Relaxed structures: Sr2Au4AgZn3

In Sr2Au4AgZn3, one Zn atom in 9 (5-fold site) was replaced by Co or Ni. All runs used one cell of 30 atoms, in which the atoms and the lattice relaxed.

Sr2Au4AgZn3 (C222), relaxed in r2SCAN:
{"group": "C222", "cell": {"a": 6.546, "b": 6.57, "c": 10.141}, "sites": [["Ag", "2a", 0, 0, 0], ["Au", "2c", 0, 0.5, 0.5], ["Au", "2d", 0, 0, 0.5], ["Au", "4k", 0.25, 0.25, 0.139], ["Sr", "4k", 0.25, 0.25, 0.7461], ["Zn", "2b", 0, 0.5, 0], ["Zn", "4k", 0.25, 0.25, 0.3872]]}

Sr2Au4AgZn3 (C222), relaxed in PBEsol:
{"group": "C222", "cell": {"a": 6.466, "b": 6.491, "c": 10.131}, "sites": [["Ag", "2a", 0, 0, 0], ["Au", "2c", 0, 0.5, 0.5], ["Au", "2d", 0, 0, 0.5], ["Au", "4k", 0.25, 0.25, 0.1389], ["Sr", "4k", 0.25, 0.25, 0.7463], ["Zn", "2b", 0, 0.5, 0], ["Zn", "4k", 0.25, 0.25, 0.3855]]}

Sr2Au4AgZn3 (C222), relaxed in HSE06:
{"group": "C222", "cell": {"a": 6.624, "b": 6.63, "c": 10.2}, "sites": [["Ag", "2a", 0, 0, 0], ["Au", "2c", 0, 0.5, 0.5], ["Au", "2d", 0, 0, 0.5], ["Au", "4k", 0.25, 0.25, 0.1388], ["Sr", "4k", 0.25, 0.25, 0.7456], ["Zn", "2b", 0, 0.5, 0], ["Zn", "4k", 0.25, 0.25, 0.3881]]}

Sr2Au4AgZn3 (C222), relaxed in HSE12s:
{"group": "C222", "cell": {"a": 6.635, "b": 6.647, "c": 10.216}, "sites": [["Ag", "2a", 0, 0, 0], ["Au", "2c", 0, 0.5, 0.5], ["Au", "2d", 0, 0, 0.5], ["Au", "4k", 0.25, 0.25, 0.139], ["Sr", "4k", 0.25, 0.25, 0.7453], ["Zn", "2b", 0, 0.5, 0], ["Zn", "4k", 0.25, 0.25, 0.3884]]}

Co substituting for Zn (5-fold site) in Sr2Au4AgZn3 (C222), 1 in 9, spin-polarized, relaxed in r2SCAN:
30
Lattice="-4.5408 4.5448 0 0 0 -10.366 -4.634 -9.183 0" pbc="T T T"
Zn -6.781 -6.815 -10.359
Zn -2.425 -2.399 -10.359
Au -2.286 -0.016 -9.073
Au -6.831 -4.586 -8.824
Au -2.374 -4.628 -8.824
Sr -4.556 2.257 -7.859
Sr -4.617 -6.899 -7.673
Sr -4.589 -2.315 -7.673
Zn -2.286 -0.016 -6.549
Zn -6.941 -4.671 -6.31
Zn -6.806 0.002 -6.31
Au -4.603 -4.607 -5.187
Au -6.873 -2.335 -5.189
Au -2.162 -2.22 -5.168
Au -0.088 -0.14 -5.158
Au -4.484 0.109 -5.158
Au -2.41 2.189 -5.168
Zn -4.686 -6.962 -4.106
Zn -4.52 -2.252 -4.106
Co -4.556 2.257 -3.723
Sr -6.913 -4.638 -2.703
Sr -6.834 -0.031 -2.703
Sr -2.286 -0.016 -2.502
Au -4.579 -6.833 -1.59
Au -4.627 -2.381 -1.59
Au -4.556 2.257 -1.225
Ag -4.603 -4.607 -0.02
Ag -9.059 -4.483 -0.001
Zn -6.873 -2.335 -0.016
Ag -4.688 -0.186 -0.001

Co substituting for Zn (5-fold site) in Sr2Au4AgZn3 (C222), 1 in 9, spin-polarized, relaxed in PBEsol:
30
Lattice="-4.3975 4.3993 0 0 0 -10.6354 -4.5211 -8.9224 0" pbc="T T T"
Zn -6.582 -6.645 -10.633
Zn -2.378 -2.319 -10.633
Au -2.219 -0.021 -9.232
Au -6.656 -4.474 -9.052
Au -2.304 -4.489 -9.052
Sr -4.418 2.179 -8.08
Sr -4.503 -6.708 -7.865
Sr -4.457 -2.255 -7.865
Zn -2.219 -0.021 -6.71
Zn -6.746 -4.549 -6.551
Zn -6.611 -0.016 -6.551
Au -4.48 -4.482 -5.329
Au -6.679 -2.282 -5.333
Au -2.063 -2.182 -5.267
Au -4.377 0.138 -5.262
Au -2.375 2.14 -5.267
Au -4.459 4.22 -5.262
Zn -4.577 -6.778 -4.179
Zn -4.383 -2.185 -4.179
Co -4.418 2.179 -3.724
Sr -6.749 -4.541 -2.776
Sr -6.608 -0.024 -2.776
Sr -2.219 -0.021 -2.611
Au -4.446 -6.626 -1.676
Au -4.514 -2.337 -1.676
Au -4.418 2.179 -1.294
Ag -4.431 -8.743 -0.009
Ag -4.48 -4.482 -0.022
Zn -6.679 -2.282 -0.023
Ag -4.529 -0.22 -0.009

Ni substituting for Zn (5-fold site) in Sr2Au4AgZn3 (C222), 1 in 9, relaxed in r2SCAN:
30
Lattice="-4.5193 4.517 0 0 0 -10.5393 -4.5273 -9.0418 0" pbc="T T T"
Ag -4.477 -8.837 -10.537
Zn -6.634 -6.738 -10.529
Zn -2.415 -2.306 -10.529
Ag -4.572 -0.207 -10.537
Au -2.261 -0.001 -9.094
Au -6.748 -4.496 -9.009
Au -2.302 -4.549 -9.009
Sr -4.521 2.257 -8.014
Sr -4.533 -6.791 -7.778
Sr -4.516 -2.253 -7.778
Zn -2.261 -0.001 -6.558
Zn -6.812 -4.548 -6.491
Zn -6.756 0.02 -6.491
Au -4.525 -4.522 -5.275
Au -6.784 -2.264 -5.272
Au -2.058 -2.236 -5.227
Au -4.494 0.205 -5.224
Au -2.464 2.233 -5.227
Au -4.547 4.309 -5.224
Zn -4.62 -6.874 -4.203
Zn -4.43 -2.17 -4.203
Ni -4.521 2.257 -3.662
Sr -6.845 -4.569 -2.737
Sr -6.723 0.042 -2.737
Sr -2.261 -0.001 -2.627
Au -4.481 -6.71 -1.681
Au -4.568 -2.334 -1.681
Au -4.521 2.257 -1.215
Ag -4.525 -4.522 -0.043
Zn -6.784 -2.264 -0.037

Ni substituting for Zn (5-fold site) in Sr2Au4AgZn3 (C222), 1 in 9, relaxed in PBEsol:
30
Lattice="-4.4227 4.4221 0 0 0 -10.5909 -4.4979 -8.9195 0" pbc="T T T"
Zn -6.537 -6.641 -10.584
Zn -2.408 -2.304 -10.584
Au -2.224 -0.013 -9.174
Au -6.653 -4.452 -9.031
Au -2.293 -4.493 -9.031
Sr -4.435 2.199 -8.074
Sr -4.49 -6.705 -7.812
Sr -4.455 -2.24 -7.812
Zn -2.224 -0.013 -6.652
Zn -6.731 -4.518 -6.531
Zn -6.637 -0.004 -6.531
Au -4.473 -4.472 -5.297
Au -6.684 -2.261 -5.296
Au -2.035 -2.194 -5.254
Au -4.404 0.177 -5.251
Au -2.412 2.169 -5.254
Au -4.466 4.22 -5.251
Zn -4.578 -6.786 -4.194
Zn -4.367 -2.158 -4.194
Ni -4.435 2.199 -3.653
Sr -6.764 -4.538 -2.759
Sr -6.604 0.015 -2.759
Sr -2.224 -0.013 -2.618
Au -4.426 -6.611 -1.696
Au -4.52 -2.334 -1.696
Au -4.435 2.199 -1.212
Ag -4.423 -8.701 -0.003
Ag -4.473 -4.472 -0.035
Zn -6.684 -2.261 -0.034
Ag -4.523 -0.243 -0.003

Ni substituting for Zn (5-fold site) in Sr2Au4AgZn3 (C222), 1 in 9, relaxed in HSE06:
30
Lattice="-4.5645 4.5609 0 0 0 -10.5969 -4.5752 -9.1323 0" pbc="T T T"
Zn -6.674 -6.808 -10.584
Zn -2.469 -2.328 -10.584
Au -2.327 -4.596 -9.059
Au -6.816 -4.54 -9.059
Au -2.284 -0.002 -9.144
Sr -4.566 2.279 -8.074
Sr -4.58 -6.861 -7.805
Sr -4.563 -2.275 -7.805
Zn -2.284 -0.002 -6.58
Zn -6.877 -4.59 -6.517
Zn -6.831 0.015 -6.517
Au -4.572 -4.568 -5.294
Au -6.854 -2.287 -5.286
Au -2.044 -2.261 -5.254
Au -4.543 0.24 -5.252
Au -2.524 2.257 -5.254
Au -4.589 4.318 -5.252
Zn -4.689 -6.961 -4.271
Zn -4.454 -2.175 -4.271
Ni -4.566 2.279 -3.624
Sr -6.938 -4.634 -2.762
Sr -6.77 0.059 -2.762
Sr -2.284 -0.002 -2.649
Au -4.523 -6.765 -1.727
Au -4.62 -2.37 -1.727
Au -4.566 2.279 -1.149
Ag -4.572 -4.568 -0.051
Ag -4.524 -8.89 0
Zn -6.854 -2.287 -0.045
Ag -4.619 -0.246 0

Ni substituting for Zn (5-fold site) in Sr2Au4AgZn3 (C222), 1 in 9, relaxed in HSE12s:
30
Lattice="-4.564 4.5617 0 0 0 -10.6154 -4.6005 -9.1597 0" pbc="T T T"
Zn -6.696 -6.83 -10.603
Zn -2.48 -2.342 -10.603
Au -2.288 -0.006 -9.164
Au -6.832 -4.559 -9.063
Au -2.344 -4.613 -9.063
Sr -4.57 2.275 -8.089
Sr -4.602 -6.883 -7.813
Sr -4.575 -2.289 -7.813
Zn -2.288 -0.006 -6.596
Zn -6.898 -4.611 -6.516
Zn -6.843 0.001 -6.516
Au -4.588 -4.586 -5.296
Au -6.87 -2.305 -5.287
Au -2.044 -2.266 -5.269
Au -4.547 0.238 -5.267
Au -2.532 2.254 -5.269
Au -4.593 4.312 -5.267
Zn -4.717 -6.99 -4.288
Zn -4.46 -2.182 -4.288
Ni -4.57 2.275 -3.622
Sr -6.964 -4.662 -2.777
Sr -6.777 0.052 -2.777
Sr -2.288 -0.006 -2.66
Au -4.546 -6.788 -1.738
Au -4.631 -2.384 -1.738
Au -4.57 2.275 -1.138
Ag -4.588 -4.586 -0.054
Ag -4.543 -8.913 0
Zn -6.87 -2.305 -0.046
Ag -4.634 -0.259 0
